Relaxed structures: InGaPAs

In InGaPAs, every P atom was replaced by N or Sb. Each began in the structure of InGaPAs, and the atoms and the lattice relaxed within its symmetry.

InGaNAs (R3m), relaxed in PBEsol:
{"group": "R3m", "cell": {"a": 3.754, "c": 18.508}, "sites": [["As", "3a", 0, 0, 0.8714], ["Ga", "3a", 0, 0, 0.4851], ["In", "3a", 0, 0, 0.0134], ["N", "3a", 0, 0, 0.3801]]}
